Y2CoGe (Amm2)

Y2CoGe was derived from Y2PdGe (Amm2) by replacing Pd by Co.

Method
The DFT code relaxed the cell in r2SCAN, with the DFT code's soft PAW datasets, plane waves to 500 eV, Gaussian smearing of 0.1 eV. A copy was also relaxed with the hybrid HSE06, PBEsol and the machine-learned potential PET-OMat-S.

Computing times, on virtual CPUs of a shared Intel Xeon server
Method | k-points | One run
r2SCAN | 8×10×10 | 2.8 min on 1 CPU
PBEsol | 8×10×10 | 96 s on 1 CPU
r2SCAN (second run) | 8×10×10 | 91 s on 1 CPU
HSE06 | 7×8×8 | 2.2 min on 4 CPUs
PET-OMat-S | n/a | 1.2 s on 1 CPU
One run is the wall time to compute the 4-atom cell from scratch, at fixed geometry with those k-points, plus any analysis of its bands, orbitals and charges, which differs between methods.

The properties listed below are for a state with no moment on Co. The Fermi velocity is from interpolated bands, which at times puts it 10 to 20% too low. HSE06 tends to make a metal's bands too wide and its moments too large, so a GGA is often nearer to measurement. The density of states is a broadened average over interpolated bands, and can be 20% or more from the value at the Fermi level itself.

Structure
The crystal is orthorhombic (Amm2). Its primitive cell in extended XYZ format, in Å:
4
Lattice="3.9391 0 0 0 2.0368 5.3247 0 -2.0368 5.3247" pbc="T T T"
Ge 1.97 0 4.551
Y 0 0 0.047
Y 1.97 0 7.707
Co 0 0 3.057

Properties
Property | r2SCAN | HSE06 | PBEsol | PET-OMat-S
Formation energy (eV/atom) | −0.515 | −0.424 | −0.572 | −0.552
Volume per atom (Å³) | 21.36 | 21.38 | 20.61 | 21.50
Bulk modulus (GPa) | n/a | n/a | 86 | 73
Density of states at E_F (states/eV per atom) | 0.94 | 0.53 | 0.97 | n/a
Shear modulus (GPa) | n/a | n/a | 30 | 27
Debye temperature from elasticity (K) | n/a | n/a | 269 | 253
Highest phonon at Γ (cm⁻¹) | 221 | 229 | 228 | 213
Mean Fermi velocity (10⁵ m/s) | 2.4 | 3.1 | 2.3 | n/a

It has no band gap in r2SCAN, and the states at the Fermi level are mainly Y d and Co d. It has none in HSE06 either.

Stability
At 0 K, r2SCAN finds no imaginary vibration at the zone centre.